Relaxed structures: In2Al2AsSb3

In In2Al2AsSb3, one In atom in 8 (site 1 of 2) was replaced by Cd or Pb. All runs used one cell of 32 atoms, in which the atoms and the lattice relaxed.

In2Al2AsSb3 (R3m), relaxed in LDA (VASP):
{"group": "R3m", "cell": {"a": 4.367, "c": 42.899}, "sites": [["Al", "3a", 0, 0, 0.2553], ["Al", "3a", 0, 0, 0.9944], ["As", "3a", 0, 0, 0.3126], ["In", "3a", 0, 0, 0.5035], ["In", "3a", 0, 0, 0.7475], ["Sb", "3a", 0, 0, 0.0561], ["Sb", "3a", 0, 0, 0.5685], ["Sb", "3a", 0, 0, 0.8121]]}

Cd substituting for In (site 1 of 2) in In2Al2AsSb3 (R3m), 1 in 8, relaxed in LDA (VASP):
{"group": "R3m", "cell": {"a": 8.683, "c": 43.18}, "sites": [["Al", "3a", 0, 0, 0.2558], ["Al", "3a", 0, 0, 0.9946], ["Al", "9b", 0.0001, 0.5001, 0.2555], ["Al", "9b", 0.001, 0.5005, 0.9947], ["As", "3a", 0, 0, 0.3125], ["As", "9b", 0.0001, 0.5001, 0.3124], ["Cd", "3a", 0, 0, 0.7497], ["In", "3a", 0, 0, 0.5035], ["In", "9b", 0.0011, 0.5006, 0.5042], ["In", "9b", 0.1691, 0.3382, 0.0802], ["Sb", "3a", 0, 0, 0.0561], ["Sb", "3a", 0, 0, 0.5681], ["Sb", "3a", 0, 0, 0.812], ["Sb", "9b", 0.0012, 0.5006, 0.8113], ["Sb", "9b", 0.1671, 0.3342, 0.9018], ["Sb", "9b", 0.1712, 0.3424, 0.3891]]}

Pb substituting for In (site 1 of 2) in In2Al2AsSb3 (R3m), 1 in 8, relaxed in LDA (VASP):
{"group": "R3m", "cell": {"a": 8.759, "c": 43.136}, "sites": [["Al", "3a", 0, 0, 0.2555], ["Al", "3a", 0, 0, 0.9935], ["Al", "9b", 0.0002, 0.5001, 0.2555], ["Al", "9b", 0.0004, 0.5002, 0.9931], ["As", "3a", 0, 0, 0.3123], ["As", "9b", 0.0003, 0.5001, 0.3126], ["In", "3a", 0, 0, 0.5038], ["In", "9b", 0.0038, 0.5019, 0.748], ["In", "9b", 0.1684, 0.3368, 0.8377], ["Pb", "3a", 0, 0, 0.7474], ["Sb", "3a", 0, 0, 0.0553], ["Sb", "3a", 0, 0, 0.5686], ["Sb", "3a", 0, 0, 0.815], ["Sb", "9b", 0.0127, 0.5063, 0.0547], ["Sb", "9b", 0.1668, 0.3336, 0.1457], ["Sb", "9b", 0.1669, 0.3339, 0.9023]]}
